Relaxed structures: Fe5Hg

In Fe5Hg, every Fe atom was replaced by Mn, Co or Cu. Each began in the structure of Fe5Hg, and the atoms and the lattice relaxed within its symmetry.

Fe5Hg (Cmmm), spin-polarized, relaxed in r2SCAN (our DFT code):
{"group": "Cmmm", "cell": {"a": 4.227, "b": 12.164, "c": 3.112}, "sites": [["Fe", "2a", 0, 0, 0], ["Fe", "4i", 0, 0.3183, 0], ["Fe", "4j", 0, 0.1653, 0.5], ["Hg", "2c", 0, 0.5, 0.5]]}

Fe5Hg (Cmmm), spin-polarized, relaxed in HSE06 (our DFT code):
{"group": "Cmmm", "cell": {"a": 4.33, "b": 12.356, "c": 3.131}, "sites": [["Fe", "2a", 0, 0, 0], ["Fe", "4i", 0, 0.316, 0], ["Fe", "4j", 0, 0.1654, 0.5], ["Hg", "2c", 0, 0.5, 0.5]]}

Co5Hg (Cmmm), spin-polarized, relaxed in r2SCAN (our DFT code):
{"group": "Cmmm", "cell": {"a": 3.788, "b": 10.366, "c": 3.789}, "sites": [["Co", "2a", 0, 0, 0], ["Co", "4i", 0, 0.3203, 0], ["Co", "4j", 0, 0.1791, 0.5], ["Hg", "2c", 0, 0.5, 0.5]]}

Cu5Hg (Cmmm), relaxed in LDA (GPAW):
{"group": "Cmmm", "cell": {"a": 3.683, "b": 10.961, "c": 3.695}, "sites": [["Cu", "2a", 0, 0, 0], ["Cu", "4i", 0, 0.3253, 0], ["Cu", "4j", 0, 0.1744, 0.5], ["Hg", "2c", 0, 0.5, 0.5]]}

Cu5Hg (Cmmm), relaxed in r2SCAN (our DFT code):
{"group": "Cmmm", "cell": {"a": 3.736, "b": 11.137, "c": 3.752}, "sites": [["Cu", "2a", 0, 0, 0], ["Cu", "4i", 0, 0.3249, 0], ["Cu", "4j", 0, 0.1746, 0.5], ["Hg", "2c", 0, 0.5, 0.5]]}

Cu5Hg (Cmmm), relaxed in HSE06 (our DFT code):
{"group": "Cmmm", "cell": {"a": 3.726, "b": 11.396, "c": 3.817}, "sites": [["Cu", "2a", 0, 0, 0], ["Cu", "4i", 0, 0.3263, 0], ["Cu", "4j", 0, 0.1742, 0.5], ["Hg", "2c", 0, 0.5, 0.5]]}
